Relaxed structures: TiMoS4

Sheets with different numbers of (100) layers were taken from layered TiMoS4, stacked as in the bulk. Indices refer to the conventional cell of the ordered crystal (Cm). On the hexagonal axes of the simpler crystal in which Ti and Mo aren't told apart, (100) is of the type {0001}. Each sheet stands free in vacuum, and its atoms and in-plane lattice relaxed.

TiMoS4 (Cm), relaxed in r2SCAN+D3(BJ) (VASP):
{"group": "Cm", "cell": {"a": 12.097, "b": 3.242, "c": 11.304, "beta": 99.04}, "sites": [["Mo", "2a", 0.0004, 0.5, 0.2435], ["Mo", "2a", 0.4999, 0.5, 0.0109], ["S", "2a", 0.1255, 0.5, 0.9433], ["S", "2a", 0.1256, 0, 0.6861], ["S", "2a", 0.1273, 0.5, 0.4328], ["S", "2a", 0.1309, 0, 0.1912], ["S", "2a", 0.3692, 0.5, 0.1476], ["S", "2a", 0.3738, 0, 0.3903], ["S", "2a", 0.3744, 0, 0.9006], ["S", "2a", 0.3752, 0.5, 0.6435], ["Ti", "2a", 0.0008, 0.5, 0.7519], ["Ti", "2a", 0.001, 0, 0.4922]]}

TiMoS4 (Cm), relaxed in rev-vdW-DF2 (VASP):
{"group": "Cm", "cell": {"a": 11.982, "b": 3.24, "c": 11.302, "beta": 99.1}, "sites": [["Mo", "2a", 0, 0, 0.0094], ["Mo", "2a", 0.0002, 0.5, 0.2445], ["S", "2a", 0.1273, 0, 0.686], ["S", "2a", 0.1282, 0.5, 0.9435], ["S", "2a", 0.1294, 0.5, 0.4337], ["S", "2a", 0.1326, 0, 0.1913], ["S", "2a", 0.3673, 0.5, 0.1469], ["S", "2a", 0.3712, 0, 0.3904], ["S", "2a", 0.372, 0, 0.8997], ["S", "2a", 0.3736, 0.5, 0.6438], ["Ti", "2a", 0.0008, 0, 0.492], ["Ti", "2a", 0.0013, 0.5, 0.753]]}

TiMoS4 (Cm), relaxed in BEEF-vdW (VASP):
{"group": "Cm", "cell": {"a": 13.094, "b": 3.265, "c": 11.384, "beta": 98.62}, "sites": [["Mo", "2a", 0.0001, 0, 0.0107], ["Mo", "2a", 0.0004, 0.5, 0.2436], ["S", "2a", 0.117, 0.5, 0.9424], ["S", "2a", 0.1172, 0, 0.6851], ["S", "2a", 0.1185, 0.5, 0.4317], ["S", "2a", 0.1221, 0, 0.1903], ["S", "2a", 0.3785, 0.5, 0.1486], ["S", "2a", 0.3826, 0, 0.3912], ["S", "2a", 0.3833, 0, 0.9021], ["S", "2a", 0.3834, 0.5, 0.6443], ["Ti", "2a", 0.0002, 0.5, 0.7512], ["Ti", "2a", 0.0008, 0, 0.4926]]}

A sheet of TiMoS4 (Cm), 1 layer, relaxed in r2SCAN+D3(BJ) (VASP):
12
Lattice="11.2942 0 0 0 3.2422 0 0 0 16.1388" pbc="T T F"
S 9.377 0 6.499
S 3.788 0 6.567
S 0.876 1.621 6.572
S 6.649 1.621 6.554
Ti 5.74 0 8.074
Mo 11.16 0 8.074
Ti 2.815 1.621 8.074
Mo 8.552 1.621 8.074
S 3.788 0 9.58
S 9.377 0 9.648
S 0.876 1.621 9.575
S 6.649 1.621 9.594

A sheet of TiMoS4 (Cm), 1 layer, relaxed in rev-vdW-DF2 (VASP):
12
Lattice="11.2578 0 0 0 3.2325 0 0 0 16.1388" pbc="T T F"
S 9.347 0 6.49
S 6.621 1.616 6.542
S 3.777 0 6.555
S 0.88 1.616 6.558
Ti 5.714 0 8.074
Mo 11.139 0 8.074
Ti 2.805 1.616 8.074
Mo 8.514 1.616 8.074
S 3.777 0 9.592
S 0.88 1.616 9.589
S 6.621 1.616 9.605
S 9.347 0 9.658

A sheet of TiMoS4 (Cm), 1 layer, relaxed in BEEF-vdW (VASP):
12
Lattice="11.3708 0 0 0 3.2619 0 0 0 16.1388" pbc="T T F"
S 9.443 0 6.492
S 6.695 1.631 6.545
S 3.813 0 6.559
S 0.881 1.631 6.561
Ti 5.776 0 8.074
Mo 11.244 0 8.074
Ti 2.83 1.631 8.074
Mo 8.605 1.631 8.074
S 3.813 0 9.588
S 0.881 1.631 9.587
S 6.695 1.631 9.602
S 9.443 0 9.655

A sheet of TiMoS4 (Cm), 2 layers, relaxed in r2SCAN+D3(BJ) (VASP):
24
Lattice="11.2915 0 0 0 3.2402 0 0 0 22.0531" pbc="T T F"
S 9.37 0 6.437
S 3.782 0 6.494
S 0.87 1.62 6.508
S 6.645 1.62 6.482
Ti 5.726 0 8.001
Mo 11.154 0 8.014
Ti 2.807 1.62 8.008
Mo 8.542 1.62 8.01
S 3.778 0 9.506
S 0.874 1.62 9.51
S 6.634 1.62 9.518
S 9.368 0 9.579
S 1.836 0 12.546
S 7.592 0 12.548
S 10.324 1.62 12.479
S 4.742 1.62 12.559
Mo 0.821 1.62 14.041
Ti 3.764 0 14.055
Mo 9.501 0 14.051
Ti 6.687 1.62 14.071
S 1.825 0 15.549
S 7.606 0 15.583
S 4.738 1.62 15.569
S 10.332 1.62 15.622

A sheet of TiMoS4 (Cm), 2 layers, relaxed in rev-vdW-DF2 (VASP):
24
Lattice="11.2648 0 0 0 3.2333 0 0 0 22.0531" pbc="T T F"
S 3.775 0 6.499
S 9.351 0 6.454
S 0.873 1.617 6.516
S 6.627 1.617 6.488
Ti 5.704 0 8.017
Mo 11.146 0 8.039
Ti 2.798 1.617 8.029
Mo 8.509 1.617 8.036
S 3.769 0 9.539
S 9.347 0 9.613
S 0.88 1.617 9.551
S 6.608 1.617 9.551
S 10.304 1.617 12.443
S 1.842 0 12.509
S 7.564 0 12.51
S 4.728 1.617 12.529
Ti 3.753 0 14.042
Mo 9.466 0 14.023
Mo 0.838 1.617 14.017
Ti 6.664 1.617 14.051
S 1.824 0 15.543
S 7.583 0 15.572
S 4.729 1.617 15.563
S 10.308 1.617 15.603

A sheet of TiMoS4 (Cm), 2 layers, relaxed in BEEF-vdW (VASP):
24
Lattice="11.3766 0 0 0 3.2634 0 0 0 22.0531" pbc="T T F"
S 3.809 0 6.234
S 9.441 0 6.179
S 0.871 1.632 6.246
S 6.695 1.632 6.222
Ti 5.77 0 7.748
Mo 11.243 0 7.762
Ti 2.825 1.632 7.753
Mo 8.6 1.632 7.759
S 3.805 0 9.264
S 9.438 0 9.339
S 0.878 1.632 9.272
S 6.684 1.632 9.279
S 10.407 1.632 12.721
S 1.849 0 12.788
S 7.652 0 12.784
S 4.777 1.632 12.8
Ti 3.793 0 14.31
Mo 9.569 0 14.302
Mo 0.836 1.632 14.297
Ti 6.739 1.632 14.317
S 1.839 0 15.815
S 7.664 0 15.84
S 4.776 1.632 15.829
S 10.412 1.632 15.881
